Relaxed structures: MgZn2O3

Films of MgZn2O3 with (11-20) faces were cut to different thicknesses. Each has the bulk's composition, and bare surfaces. Indices refer to the conventional cell of the ordered crystal (P3m1). On the cubic axes of the simpler crystal in which Mg and Zn aren't told apart, (11-20) is of the type {110}. The in-plane lattice was held at the bulk's, and all atoms relaxed.

The (11-20) surface of MgZn2O3 (P3m1), 4.8 Å film, relaxed in LDA (VASP):
18
Lattice="7.7741 0 0 0 5.5326 0 0 0 16.1891" pbc="T T F"
O 3.277 0.819 6.541
O 5.828 2.742 6.476
O 0.745 4.541 6.506
Mg 2.607 4.615 6.582
Zn 5.078 1.08 6.72
Zn 7.639 2.954 6.71
O 0.642 1.805 8.095
Mg 2.582 1.774 8.095
O 3.265 3.597 8.095
Zn 5.198 3.676 8.095
Zn 0.085 5.484 8.095
O 5.903 5.485 8.095
Zn 5.078 1.08 9.469
Zn 7.639 2.954 9.479
O 3.277 0.819 9.648
Mg 2.607 4.615 9.607
O 5.828 2.742 9.713
O 0.745 4.541 9.683

The (11-20) surface of MgZn2O3 (P3m1), 6.4 Å film, relaxed in LDA (VASP):
24
Lattice="7.7741 0 0 0 5.5326 0 0 0 17.7836" pbc="T T F"
O 3.274 0.841 6.541
O 5.841 2.746 6.488
O 0.731 4.53 6.484
Mg 2.59 4.644 6.576
Zn 5.072 1.098 6.762
Zn 7.649 2.938 6.799
Zn 0.04 5.502 7.986
O 0.663 1.799 8.125
Mg 2.604 1.804 8.067
O 3.243 3.642 8.085
Zn 5.182 3.683 8.053
O 5.869 5.501 8.106
O 3.243 0.876 9.699
Zn 5.182 0.916 9.731
O 5.869 2.735 9.678
O 0.663 4.566 9.658
Mg 2.604 4.571 9.716
Zn 0.04 2.736 9.798
Zn 7.649 0.172 10.985
Zn 5.072 3.864 11.022
Mg 2.59 1.878 11.208
O 3.274 3.607 11.242
O 0.731 1.764 11.299
O 5.841 5.513 11.296

The (11-20) surface of MgZn2O3 (P3m1), 8.0 Å film, relaxed in LDA (VASP):
30
Lattice="7.7741 0 0 0 5.5326 0 0 0 19.3782" pbc="T T F"
O 3.278 0.844 6.532
O 5.83 2.751 6.486
O 0.726 4.556 6.503
Mg 2.587 4.652 6.571
Zn 5.077 1.094 6.754
Zn 7.635 2.965 6.763
Zn 0.049 5.5 8.046
O 0.657 1.812 8.093
Mg 2.601 1.808 8.058
O 3.24 3.644 8.077
Zn 5.178 3.677 8.071
O 5.872 5.496 8.1
O 3.23 0.901 9.689
Zn 5.182 0.898 9.689
O 5.827 2.745 9.689
Zn 0.004 2.75 9.689
O 0.675 4.584 9.689
Mg 2.631 4.576 9.689
O 0.657 1.812 11.285
Mg 2.601 1.808 11.32
O 3.24 3.644 11.302
Zn 5.178 3.677 11.307
Zn 0.049 5.5 11.332
O 5.872 5.496 11.278
Zn 5.077 1.094 12.624
Zn 7.635 2.965 12.615
O 3.278 0.844 12.846
Mg 2.587 4.652 12.807
O 5.83 2.751 12.892
O 0.726 4.556 12.876

The (11-20) surface of MgZn2O3 (P3m1), 9.6 Å film, relaxed in LDA (VASP):
36
Lattice="7.7741 0 0 0 5.5326 0 0 0 20.9727" pbc="T T F"
O 3.274 0.851 6.529
O 5.832 2.756 6.488
O 0.726 4.555 6.494
Mg 2.586 4.656 6.564
Zn 5.072 1.102 6.758
Zn 7.637 2.964 6.778
Zn 0.042 5.509 8.023
O 0.653 1.816 8.109
Mg 2.595 1.816 8.052
O 3.24 3.65 8.07
Zn 5.178 3.686 8.068
O 5.868 5.504 8.104
O 3.229 0.904 9.679
Zn 5.179 0.904 9.704
Zn 0.008 2.742 9.735
O 5.831 2.748 9.683
O 0.671 4.58 9.668
Mg 2.627 4.582 9.683
Zn 0.008 5.508 11.238
O 0.671 1.814 11.304
Mg 2.627 1.816 11.29
O 3.229 3.67 11.293
Zn 5.179 3.67 11.268
O 5.831 5.514 11.29
O 3.24 0.883 12.903
Zn 5.178 0.92 12.905
Zn 0.042 2.742 12.95
O 5.868 2.738 12.869
O 0.653 4.583 12.863
Mg 2.595 4.582 12.92
Zn 7.637 0.198 14.195
Zn 5.072 3.869 14.214
Mg 2.586 1.89 14.409
O 3.274 3.617 14.444
O 0.726 1.789 14.479
O 5.832 5.522 14.485
